Relaxed structures: Pt5GaP

A uniaxial stress strained Pt5GaP along [110]. Positive strain is tensile. The atoms and the rest of the lattice relaxed, so that the only stress is the imposed one.

Pt5GaP (P4/mmm), relaxed in WC (GPAW):
{"group": "P4/mmm", "cell": {"a": 3.91, "c": 6.872}, "sites": [["Ga", "1c", 0.5, 0.5, 0], ["P", "1b", 0, 0, 0.5], ["Pt", "1a", 0, 0, 0], ["Pt", "4i", 0, 0.5, 0.2898]]}

Pt5GaP (P4/mmm), relaxed in r2SCAN+SOC (our DFT code):
{"group": "P4/mmm", "cell": {"a": 3.911, "c": 6.885}, "sites": [["Ga", "1c", 0.5, 0.5, 0], ["P", "1b", 0, 0, 0.5], ["Pt", "1a", 0, 0, 0], ["Pt", "4i", 0, 0.5, 0.2899]]}

Pt5GaP (P4/mmm), relaxed in rMS-RPBEl (VASP):
{"group": "P4/mmm", "cell": {"a": 3.896, "c": 6.858}, "sites": [["Ga", "1c", 0.5, 0.5, 0], ["P", "1b", 0, 0, 0.5], ["Pt", "1a", 0, 0, 0], ["Pt", "4i", 0, 0.5, 0.2901]]}

Pt5GaP (P4/mmm), relaxed in HSEsol (our DFT code):
{"group": "P4/mmm", "cell": {"a": 3.875, "c": 6.819}, "sites": [["Ga", "1c", 0.5, 0.5, 0], ["P", "1b", 0, 0, 0.5], ["Pt", "1a", 0, 0, 0], ["Pt", "4i", 0, 0.5, 0.291]]}

Pt5GaP (P4/mmm), relaxed in rev-vdW-DF2 (CP2K):
{"group": "P4/mmm", "cell": {"a": 3.936, "c": 6.924}, "sites": [["Ga", "1c", 0.5, 0.5, 0], ["P", "1b", 0, 0, 0.5], ["Pt", "1a", 0, 0, 0], ["Pt", "4i", 0, 0.5, 0.2893]]}

Pt5GaP (P4/mmm), -1.5% uniaxial strain along [110], relaxed in r2SCAN (our DFT code):
{"group": "Cmmm", "cell": {"a": 5.451, "b": 5.551, "c": 6.927}, "sites": [["Ga", "2b", 0, 0.5, 0], ["P", "2d", 0, 0, 0.5], ["Pt", "2a", 0, 0, 0], ["Pt", "8m", 0.25, 0.25, 0.2907]]}

Pt5GaP (P4/mmm), -1.5% uniaxial strain along [110], relaxed in PBEsol (our DFT code):
{"group": "Cmmm", "cell": {"a": 5.43, "b": 5.529, "c": 6.889}, "sites": [["Ga", "2b", 0, 0.5, 0], ["P", "2d", 0, 0, 0.5], ["Pt", "2a", 0, 0, 0], ["Pt", "8m", 0.25, 0.25, 0.2907]]}

Pt5GaP (P4/mmm), -1.5% uniaxial strain along [110], relaxed in r2SCAN+SOC (our DFT code):
{"group": "Cmmm", "cell": {"a": 5.449, "b": 5.548, "c": 6.924}, "sites": [["Ga", "2b", 0, 0.5, 0], ["P", "2d", 0, 0, 0.5], ["Pt", "2a", 0, 0, 0], ["Pt", "8m", 0.25, 0.25, 0.2903]]}

Pt5GaP (P4/mmm), -1.5% uniaxial strain along [110], relaxed in rMS-RPBEl (VASP):
{"group": "Cmmm", "cell": {"a": 5.428, "b": 5.525, "c": 6.9}, "sites": [["Ga", "2b", 0, 0.5, 0], ["P", "2d", 0, 0, 0.5], ["Pt", "2a", 0, 0, 0], ["Pt", "8m", 0.25, 0.25, 0.2905]]}

Pt5GaP (P4/mmm), -1.5% uniaxial strain along [110], relaxed in HSE06 (our DFT code):
{"group": "Cmmm", "cell": {"a": 5.436, "b": 5.534, "c": 6.911}, "sites": [["Ga", "2b", 0, 0.5, 0], ["P", "2d", 0, 0, 0.5], ["Pt", "2a", 0, 0, 0], ["Pt", "8m", 0.25, 0.25, 0.2919]]}

Pt5GaP (P4/mmm), -1.5% uniaxial strain along [110], relaxed in rev-vdW-DF2 (CP2K):
{"group": "Cmmm", "cell": {"a": 5.483, "b": 5.582, "c": 6.966}, "sites": [["Ga", "2b", 0, 0.5, 0], ["P", "2d", 0, 0, 0.5], ["Pt", "2a", 0, 0, 0], ["Pt", "8m", 0.25, 0.25, 0.2898]]}

Pt5GaP (P4/mmm), -3% uniaxial strain along [110], relaxed in r2SCAN (our DFT code):
{"group": "Cmmm", "cell": {"a": 5.368, "b": 5.567, "c": 6.967}, "sites": [["Ga", "2b", 0, 0.5, 0], ["P", "2d", 0, 0, 0.5], ["Pt", "2a", 0, 0, 0], ["Pt", "8m", 0.25, 0.25, 0.2911]]}

Pt5GaP (P4/mmm), -3% uniaxial strain along [110], relaxed in PBEsol (our DFT code):
{"group": "Cmmm", "cell": {"a": 5.348, "b": 5.545, "c": 6.93}, "sites": [["Ga", "2b", 0, 0.5, 0], ["P", "2d", 0, 0, 0.5], ["Pt", "2a", 0, 0, 0], ["Pt", "8m", 0.25, 0.25, 0.2911]]}

Pt5GaP (P4/mmm), -3% uniaxial strain along [110], relaxed in r2SCAN+SOC (our DFT code):
{"group": "Cmmm", "cell": {"a": 5.366, "b": 5.565, "c": 6.965}, "sites": [["Ga", "2b", 0, 0.5, 0], ["P", "2d", 0, 0, 0.5], ["Pt", "2a", 0, 0, 0], ["Pt", "8m", 0.25, 0.25, 0.2907]]}

Pt5GaP (P4/mmm), -3% uniaxial strain along [110], relaxed in rMS-RPBEl (VASP):
{"group": "Cmmm", "cell": {"a": 5.345, "b": 5.54, "c": 6.94}, "sites": [["Ga", "2b", 0, 0.5, 0], ["P", "2d", 0, 0, 0.5], ["Pt", "2a", 0, 0, 0], ["Pt", "8m", 0.25, 0.25, 0.2909]]}

Pt5GaP (P4/mmm), -3% uniaxial strain along [110], relaxed in HSE06 (our DFT code):
{"group": "Cmmm", "cell": {"a": 5.353, "b": 5.549, "c": 6.948}, "sites": [["Ga", "2b", 0, 0.5, 0], ["P", "2d", 0, 0, 0.5], ["Pt", "2a", 0, 0, 0], ["Pt", "8m", 0.25, 0.25, 0.2924]]}

Pt5GaP (P4/mmm), -3% uniaxial strain along [110], relaxed in rev-vdW-DF2 (CP2K):
{"group": "Cmmm", "cell": {"a": 5.4, "b": 5.597, "c": 7.009}, "sites": [["Ga", "2b", 0, 0.5, 0], ["P", "2d", 0, 0, 0.5], ["Pt", "2a", 0, 0, 0], ["Pt", "8m", 0.25, 0.25, 0.2901]]}

Pt5GaP (P4/mmm), -4.5% uniaxial strain along [110], relaxed in r2SCAN (our DFT code):
{"group": "Cmmm", "cell": {"a": 5.285, "b": 5.582, "c": 7.011}, "sites": [["Ga", "2b", 0, 0.5, 0], ["P", "2d", 0, 0, 0.5], ["Pt", "2a", 0, 0, 0], ["Pt", "8m", 0.25, 0.25, 0.2914]]}

Pt5GaP (P4/mmm), -4.5% uniaxial strain along [110], relaxed in PBEsol (our DFT code):
{"group": "Cmmm", "cell": {"a": 5.265, "b": 5.559, "c": 6.974}, "sites": [["Ga", "2b", 0, 0.5, 0], ["P", "2d", 0, 0, 0.5], ["Pt", "2a", 0, 0, 0], ["Pt", "8m", 0.25, 0.25, 0.2914]]}

Pt5GaP (P4/mmm), -4.5% uniaxial strain along [110], relaxed in WC (GPAW):
{"group": "Cmmm", "cell": {"a": 5.281, "b": 5.575, "c": 7.001}, "sites": [["Ga", "2b", 0, 0.5, 0], ["P", "2d", 0, 0, 0.5], ["Pt", "2a", 0, 0, 0], ["Pt", "8m", 0.25, 0.25, 0.2909]]}

Pt5GaP (P4/mmm), -4.5% uniaxial strain along [110], relaxed in r2SCAN+SOC (our DFT code):
{"group": "Cmmm", "cell": {"a": 5.283, "b": 5.581, "c": 7.009}, "sites": [["Ga", "2b", 0, 0.5, 0], ["P", "2d", 0, 0, 0.5], ["Pt", "2a", 0, 0, 0], ["Pt", "8m", 0.25, 0.25, 0.2909]]}

Pt5GaP (P4/mmm), -4.5% uniaxial strain along [110], relaxed in rMS-RPBEl (VASP):
{"group": "Cmmm", "cell": {"a": 5.263, "b": 5.553, "c": 6.983}, "sites": [["Ga", "2b", 0, 0.5, 0], ["P", "2d", 0, 0, 0.5], ["Pt", "2a", 0, 0, 0], ["Pt", "8m", 0.25, 0.25, 0.2911]]}

Pt5GaP (P4/mmm), -4.5% uniaxial strain along [110], relaxed in HSE06 (our DFT code):
{"group": "Cmmm", "cell": {"a": 5.271, "b": 5.566, "c": 6.986}, "sites": [["Ga", "2b", 0, 0.5, 0], ["P", "2d", 0, 0, 0.5], ["Pt", "2a", 0, 0, 0], ["Pt", "8m", 0.25, 0.25, 0.2928]]}

Pt5GaP (P4/mmm), -4.5% uniaxial strain along [110], relaxed in HSEsol (our DFT code):
{"group": "Cmmm", "cell": {"a": 5.234, "b": 5.527, "c": 6.932}, "sites": [["Ga", "2b", 0, 0.5, 0], ["P", "2d", 0, 0, 0.5], ["Pt", "2a", 0, 0, 0], ["Pt", "8m", 0.25, 0.25, 0.2923]]}

Pt5GaP (P4/mmm), -4.5% uniaxial strain along [110], relaxed in rev-vdW-DF2 (CP2K):
{"group": "Cmmm", "cell": {"a": 5.316, "b": 5.609, "c": 7.058}, "sites": [["Ga", "2b", 0, 0.5, 0], ["P", "2d", 0, 0, 0.5], ["Pt", "2a", 0, 0, 0], ["Pt", "8m", 0.25, 0.25, 0.2903]]}

Pt5GaP (P4/mmm), -4.5% uniaxial strain along [110], other dimensions held, relaxed in r2SCAN (our DFT code):
{"group": "Cmmm", "cell": {"a": 5.285, "b": 5.534, "c": 6.888}, "sites": [["Ga", "2b", 0, 0.5, 0], ["P", "2d", 0, 0, 0.5], ["Pt", "2a", 0, 0, 0], ["Pt", "8m", 0.25, 0.25, 0.2909]]}

Pt5GaP (P4/mmm), -4.5% uniaxial strain along [110], other dimensions held, relaxed in PBEsol (our DFT code):
{"group": "Cmmm", "cell": {"a": 5.265, "b": 5.513, "c": 6.85}, "sites": [["Ga", "2b", 0, 0.5, 0], ["P", "2d", 0, 0, 0.5], ["Pt", "2a", 0, 0, 0], ["Pt", "8m", 0.25, 0.25, 0.2909]]}

Pt5GaP (P4/mmm), -4.5% uniaxial strain along [110], other dimensions held, relaxed in r2SCAN+SOC (our DFT code):
{"group": "Cmmm", "cell": {"a": 5.283, "b": 5.532, "c": 6.885}, "sites": [["Ga", "2b", 0, 0.5, 0], ["P", "2d", 0, 0, 0.5], ["Pt", "2a", 0, 0, 0], ["Pt", "8m", 0.25, 0.25, 0.2906]]}

Pt5GaP (P4/mmm), -4.5% uniaxial strain along [110], other dimensions held, relaxed in rMS-RPBEl (VASP):
{"group": "Cmmm", "cell": {"a": 5.263, "b": 5.511, "c": 6.858}, "sites": [["Ga", "2b", 0, 0.5, 0], ["P", "2d", 0, 0, 0.5], ["Pt", "2a", 0, 0, 0], ["Pt", "8m", 0.25, 0.25, 0.2907]]}

Pt5GaP (P4/mmm), -4.5% uniaxial strain along [110], other dimensions held, relaxed in HSE06 (our DFT code):
{"group": "Cmmm", "cell": {"a": 5.271, "b": 5.519, "c": 6.872}, "sites": [["Ga", "2b", 0, 0.5, 0], ["P", "2d", 0, 0, 0.5], ["Pt", "2a", 0, 0, 0], ["Pt", "8m", 0.25, 0.25, 0.292]]}

Pt5GaP (P4/mmm), -4.5% uniaxial strain along [110], other dimensions held, relaxed in rev-vdW-DF2 (CP2K):
{"group": "Cmmm", "cell": {"a": 5.316, "b": 5.567, "c": 6.924}, "sites": [["Ga", "2b", 0, 0.5, 0], ["P", "2d", 0, 0, 0.5], ["Pt", "2a", 0, 0, 0], ["Pt", "8m", 0.25, 0.25, 0.29]]}
